Relaxed structures: Ti3Si4C7

In Ti3Si4C7, every Ti atom was replaced by Zr, Nb or Hf. Each began in the structure of Ti3Si4C7, and the atoms and the lattice relaxed within its symmetry.

Ti3Si4C7 (R3m), relaxed in PBEsol (VASP):
{"group": "R3m", "cell": {"a": 3.155, "c": 55.506}, "sites": [["C", "3a", 0, 0, 0.0367], ["C", "3a", 0, 0, 0.2225], ["C", "3a", 0, 0, 0.3185], ["C", "3a", 0, 0, 0.4658], ["C", "3a", 0, 0, 0.6072], ["C", "3a", 0, 0, 0.7542], ["C", "3a", 0, 0, 0.8441], ["Si", "3a", 0, 0, 0.1885], ["Si", "3a", 0, 0, 0.2843], ["Si", "3a", 0, 0, 0.4313], ["Si", "3a", 0, 0, 0.8099], ["Ti", "3a", 0, 0, 0], ["Ti", "3a", 0, 0, 0.5701], ["Ti", "3a", 0, 0, 0.7169]]}

Zr3Si4C7 (R3m), unstable to distortion according to a learned potential, relaxed in PBEsol (VASP):
{"group": "R3m", "cell": {"a": 3.255, "c": 58.172}, "sites": [["C", "3a", 0, 0, 0.1568], ["C", "3a", 0, 0, 0.242], ["C", "3a", 0, 0, 0.3929], ["C", "3a", 0, 0, 0.5327], ["C", "3a", 0, 0, 0.684], ["C", "3a", 0, 0, 0.7809], ["C", "3a", 0, 0, 0.963], ["Si", "3a", 0, 0, 0.1896], ["Si", "3a", 0, 0, 0.5657], ["Si", "3a", 0, 0, 0.7166], ["Si", "3a", 0, 0, 0.8133], ["Zr", "3a", 0, 0, 0.0006], ["Zr", "3a", 0, 0, 0.2807], ["Zr", "3a", 0, 0, 0.4314]]}

Nb3Si4C7 (R3m), unstable to distortion according to a learned potential, relaxed in PBEsol (VASP):
{"group": "R3m", "cell": {"a": 3.171, "c": 57.172}, "sites": [["C", "3a", 0, 0, 0.1566], ["C", "3a", 0, 0, 0.2436], ["C", "3a", 0, 0, 0.3927], ["C", "3a", 0, 0, 0.5335], ["C", "3a", 0, 0, 0.6828], ["C", "3a", 0, 0, 0.7797], ["C", "3a", 0, 0, 0.9637], ["Nb", "3a", 0, 0, 0.2814], ["Nb", "3a", 0, 0, 0.4302], ["Nb", "3a", 0, 0, 0.9998], ["Si", "3a", 0, 0, 0.19], ["Si", "3a", 0, 0, 0.5672], ["Si", "3a", 0, 0, 0.716], ["Si", "3a", 0, 0, 0.8129]]}

Hf3Si4C7 (R3m), unstable to distortion according to a learned potential, relaxed in PBEsol (VASP):
{"group": "R3m", "cell": {"a": 3.249, "c": 57.639}, "sites": [["C", "3a", 0, 0, 0.0369], ["C", "3a", 0, 0, 0.2197], ["C", "3a", 0, 0, 0.3165], ["C", "3a", 0, 0, 0.4671], ["C", "3a", 0, 0, 0.607], ["C", "3a", 0, 0, 0.7573], ["C", "3a", 0, 0, 0.8434], ["Hf", "3a", 0, 0, 0.5688], ["Hf", "3a", 0, 0, 0.7189], ["Hf", "3a", 0, 0, 0.9994], ["Si", "3a", 0, 0, 0.1871], ["Si", "3a", 0, 0, 0.2837], ["Si", "3a", 0, 0, 0.4338], ["Si", "3a", 0, 0, 0.8104]]}

Hf3Si4C7 (R3m), held on the lattice of Ti3Si4C7, relaxed in r2SCAN (VASP):
{"group": "R3m", "cell": {"a": 3.165, "c": 55.664}, "sites": [["C", "3a", 0, 0, 0.037], ["C", "3a", 0, 0, 0.2194], ["C", "3a", 0, 0, 0.3162], ["C", "3a", 0, 0, 0.4673], ["C", "3a", 0, 0, 0.6072], ["C", "3a", 0, 0, 0.7578], ["C", "3a", 0, 0, 0.8434], ["Hf", "3a", 0, 0, 0.5688], ["Hf", "3a", 0, 0, 0.7192], ["Hf", "3a", 0, 0, 0.9993], ["Si", "3a", 0, 0, 0.1868], ["Si", "3a", 0, 0, 0.2834], ["Si", "3a", 0, 0, 0.4339], ["Si", "3a", 0, 0, 0.8103]]}

Hf3Si4C7 (R3m), held on the lattice of Ti3Si4C7, relaxed in PBEsol (VASP):
{"group": "R3m", "cell": {"a": 3.155, "c": 55.506}, "sites": [["C", "3a", 0, 0, 0.1566], ["C", "3a", 0, 0, 0.2421], ["C", "3a", 0, 0, 0.3928], ["C", "3a", 0, 0, 0.5328], ["C", "3a", 0, 0, 0.6838], ["C", "3a", 0, 0, 0.7806], ["C", "3a", 0, 0, 0.9629], ["Hf", "3a", 0, 0, 0.0004], ["Hf", "3a", 0, 0, 0.2807], ["Hf", "3a", 0, 0, 0.4311], ["Si", "3a", 0, 0, 0.1899], ["Si", "3a", 0, 0, 0.5662], ["Si", "3a", 0, 0, 0.7168], ["Si", "3a", 0, 0, 0.8133]]}
